Relaxed structures: Ga3As2Sb

In Ga3As2Sb, one Sb atom in 4 was replaced by S or Sn. All runs used one cell of 24 atoms, in which the atoms and the lattice relaxed.

S substituting for Sb in Ga3As2Sb (P3m1), 1 in 4, relaxed in r2SCAN:
{"group": "P3m1", "cell": {"a": 8.227, "c": 9.996}, "sites": [["As", "1b", "1/3", "2/3", 0.0681], ["As", "1c", "2/3", "1/3", 0.7626], ["As", "3d", 0.1656, 0.3312, 0.7507], ["As", "3d", 0.328, 0.164, 0.0793], ["Ga", "1a", 0, 0, 0.6718], ["Ga", "1b", "1/3", "2/3", 0.3128], ["Ga", "1c", "2/3", "1/3", 0.0112], ["Ga", "3d", 0.1651, 0.3303, 0.9977], ["Ga", "3d", 0.3235, 0.1617, 0.3238], ["Ga", "3d", 0.5008, 0.0016, 0.6829], ["S", "1a", 0, 0, 0.4137], ["Sb", "3d", 0.0037, 0.5019, 0.4189]]}

S substituting for Sb in Ga3As2Sb (P3m1), 1 in 4, relaxed in PBEsol:
{"group": "P3m1", "cell": {"a": 8.209, "c": 9.965}, "sites": [["As", "1b", "1/3", "2/3", 0.0667], ["As", "1c", "2/3", "1/3", 0.7633], ["As", "3d", 0.1654, 0.3308, 0.7501], ["As", "3d", 0.3278, 0.1639, 0.0794], ["Ga", "1a", 0, 0, 0.67], ["Ga", "1b", "1/3", "2/3", 0.312], ["Ga", "1c", "2/3", "1/3", 0.0126], ["Ga", "3d", 0.1649, 0.3299, 0.9974], ["Ga", "3d", 0.3228, 0.1614, 0.3244], ["Ga", "3d", 0.5009, 0.0017, 0.6833], ["S", "1a", 0, 0, 0.414], ["Sb", "3d", 0.0041, 0.5021, 0.4193]]}

Sn substituting for Sb in Ga3As2Sb (P3m1), 1 in 4, relaxed in r2SCAN:
{"group": "P3m1", "cell": {"a": 8.199, "c": 10.181}, "sites": [["As", "1b", "1/3", "2/3", 0.0804], ["As", "1c", "2/3", "1/3", 0.7557], ["As", "3d", 0.1667, 0.3333, 0.7589], ["As", "3d", 0.3346, 0.1673, 0.0758], ["Ga", "1a", 0, 0, 0.6784], ["Ga", "1b", "1/3", "2/3", 0.3204], ["Ga", "1c", "2/3", "1/3", 0.9968], ["Ga", "3d", 0.0012, 0.5006, 0.6802], ["Ga", "3d", 0.1675, 0.3349, 0], ["Ga", "3d", 0.3286, 0.1643, 0.315], ["Sb", "3d", 0.5012, 0.0024, 0.4185], ["Sn", "1a", 0, 0, 0.423]]}

Sn substituting for Sb in Ga3As2Sb (P3m1), 1 in 4, relaxed in PBEsol:
{"group": "P3m1", "cell": {"a": 8.182, "c": 10.173}, "sites": [["As", "1b", "1/3", "2/3", 0.0807], ["As", "1c", "2/3", "1/3", 0.7555], ["As", "3d", 0.1668, 0.3335, 0.7588], ["As", "3d", 0.3344, 0.1672, 0.0752], ["Ga", "1a", 0, 0, 0.68], ["Ga", "1b", "1/3", "2/3", 0.3206], ["Ga", "1c", "2/3", "1/3", 0.9966], ["Ga", "3d", 0.001, 0.5005, 0.6803], ["Ga", "3d", 0.1677, 0.3353, 0], ["Ga", "3d", 0.328, 0.164, 0.3142], ["Sb", "3d", 0.5015, 0.003, 0.4189], ["Sn", "1a", 0, 0, 0.4246]]}
